Relaxed structures: HfTi3Si3Ge

Biaxial strain was applied to HfTi3Si3Ge in the (010) plane. Positive strain is tensile. Indices refer to the conventional cell of the ordered crystal (Pm). The atoms and the rest of the lattice relaxed, so that the only stress is the imposed one.

HfTi3Si3Ge (Pm), relaxed in PBE (VASP):
{"group": "Pm", "cell": {"a": 5.11, "b": 3.709, "c": 6.688, "beta": 90.5}, "sites": [["Ge", "1b", 0.0457, 0.5, 0.2849], ["Hf", "1a", 0.0723, 0, 0.5795], ["Si", "1a", 0.3587, 0, 0.1999], ["Si", "1a", 0.5581, 0, 0.7106], ["Si", "1b", 0.8373, 0.5, 0.8029], ["Ti", "1a", 0.8274, 0, 0.0673], ["Ti", "1b", 0.3273, 0.5, 0.9239], ["Ti", "1b", 0.5672, 0.5, 0.431]]}

HfTi3Si3Ge (Pm), relaxed in rSCAN (VASP):
{"group": "Pm", "cell": {"a": 5.087, "b": 3.685, "c": 6.663, "beta": 90.47}, "sites": [["Ge", "1b", 0.0477, 0.5, 0.2852], ["Hf", "1a", 0.0728, 0, 0.5795], ["Si", "1a", 0.3571, 0, 0.2], ["Si", "1a", 0.5587, 0, 0.7103], ["Si", "1b", 0.8362, 0.5, 0.8026], ["Ti", "1a", 0.8266, 0, 0.0682], ["Ti", "1b", 0.3265, 0.5, 0.9241], ["Ti", "1b", 0.5684, 0.5, 0.4302]]}

HfTi3Si3Ge (Pm), +1.2% biaxial strain in the (010) plane, relaxed in PBE (VASP):
{"group": "Pm", "cell": {"a": 5.171, "b": 3.675, "c": 6.768, "beta": 90.5}, "sites": [["Ge", "1b", 0.046, 0.5, 0.2854], ["Hf", "1a", 0.0741, 0, 0.5807], ["Si", "1a", 0.3585, 0, 0.1995], ["Si", "1a", 0.5583, 0, 0.7096], ["Si", "1b", 0.8375, 0.5, 0.8037], ["Ti", "1a", 0.8248, 0, 0.0678], ["Ti", "1b", 0.3259, 0.5, 0.9231], ["Ti", "1b", 0.5688, 0.5, 0.4303]]}

HfTi3Si3Ge (Pm), +1.2% biaxial strain in the (010) plane, relaxed in rSCAN (VASP):
{"group": "Pm", "cell": {"a": 5.148, "b": 3.652, "c": 6.743, "beta": 90.47}, "sites": [["Ge", "1b", 0.0478, 0.5, 0.2863], ["Hf", "1a", 0.0747, 0, 0.5809], ["Si", "1a", 0.3567, 0, 0.1993], ["Si", "1a", 0.559, 0, 0.709], ["Si", "1b", 0.8365, 0.5, 0.8035], ["Ti", "1a", 0.8245, 0, 0.0688], ["Ti", "1b", 0.3251, 0.5, 0.9232], ["Ti", "1b", 0.5697, 0.5, 0.4291]]}

HfTi3Si3Ge (Pm), +2.4% biaxial strain in the (010) plane, relaxed in PBE (VASP):
{"group": "Pm", "cell": {"a": 5.232, "b": 3.641, "c": 6.848, "beta": 90.5}, "sites": [["Ge", "1b", 0.0461, 0.5, 0.2859], ["Hf", "1a", 0.0759, 0, 0.5819], ["Si", "1a", 0.3583, 0, 0.1991], ["Si", "1a", 0.5585, 0, 0.7086], ["Si", "1b", 0.8379, 0.5, 0.8044], ["Ti", "1a", 0.8224, 0, 0.0683], ["Ti", "1b", 0.3246, 0.5, 0.9224], ["Ti", "1b", 0.5703, 0.5, 0.4295]]}

HfTi3Si3Ge (Pm), +2.4% biaxial strain in the (010) plane, relaxed in rSCAN (VASP):
{"group": "Pm", "cell": {"a": 5.209, "b": 3.621, "c": 6.822, "beta": 90.47}, "sites": [["Ge", "1b", 0.0481, 0.5, 0.2869], ["Hf", "1a", 0.0765, 0, 0.582], ["Si", "1a", 0.3563, 0, 0.1988], ["Si", "1a", 0.5593, 0, 0.708], ["Si", "1b", 0.8369, 0.5, 0.8043], ["Ti", "1a", 0.8219, 0, 0.0694], ["Ti", "1b", 0.3238, 0.5, 0.922], ["Ti", "1b", 0.5712, 0.5, 0.4286]]}

HfTi3Si3Ge (Pm), +3.6% biaxial strain in the (010) plane, relaxed in PBE (VASP):
{"group": "Pm", "cell": {"a": 5.294, "b": 3.608, "c": 6.928, "beta": 90.5}, "sites": [["Ge", "1b", 0.0459, 0.5, 0.2863], ["Hf", "1a", 0.0779, 0, 0.5829], ["Si", "1a", 0.3582, 0, 0.1988], ["Si", "1a", 0.5587, 0, 0.7079], ["Si", "1b", 0.8385, 0.5, 0.8049], ["Ti", "1a", 0.8201, 0, 0.0686], ["Ti", "1b", 0.3233, 0.5, 0.9217], ["Ti", "1b", 0.5715, 0.5, 0.4289]]}

HfTi3Si3Ge (Pm), +3.6% biaxial strain in the (010) plane, relaxed in rSCAN (VASP):
{"group": "Pm", "cell": {"a": 5.27, "b": 3.59, "c": 6.902, "beta": 90.47}, "sites": [["Ge", "1b", 0.048, 0.5, 0.2871], ["Hf", "1a", 0.0783, 0, 0.5829], ["Si", "1a", 0.3564, 0, 0.1986], ["Si", "1a", 0.5594, 0, 0.7073], ["Si", "1b", 0.8374, 0.5, 0.8048], ["Ti", "1a", 0.8198, 0, 0.0697], ["Ti", "1b", 0.3227, 0.5, 0.9215], ["Ti", "1b", 0.5721, 0.5, 0.428]]}

HfTi3Si3Ge (Pm), +3.6% biaxial strain in the (010) plane, other dimensions held, relaxed in PBE (VASP):
{"group": "Pm", "cell": {"a": 5.294, "b": 3.709, "c": 6.928, "beta": 90.5}, "sites": [["Ge", "1b", 0.0453, 0.5, 0.2866], ["Hf", "1a", 0.0755, 0, 0.582], ["Si", "1a", 0.3586, 0, 0.1991], ["Si", "1a", 0.5587, 0, 0.7086], ["Si", "1b", 0.838, 0.5, 0.8037], ["Ti", "1a", 0.8239, 0, 0.0671], ["Ti", "1b", 0.3253, 0.5, 0.9225], ["Ti", "1b", 0.5687, 0.5, 0.4305]]}

HfTi3Si3Ge (Pm), +3.6% biaxial strain in the (010) plane, other dimensions held, relaxed in rSCAN (VASP):
{"group": "Pm", "cell": {"a": 5.27, "b": 3.684, "c": 6.902, "beta": 90.47}, "sites": [["Ge", "1b", 0.0467, 0.5, 0.2874], ["Hf", "1a", 0.0763, 0, 0.5821], ["Si", "1a", 0.3564, 0, 0.199], ["Si", "1a", 0.5596, 0, 0.708], ["Si", "1b", 0.8372, 0.5, 0.8037], ["Ti", "1a", 0.8229, 0, 0.0684], ["Ti", "1b", 0.3249, 0.5, 0.9225], ["Ti", "1b", 0.5698, 0.5, 0.4289]]}
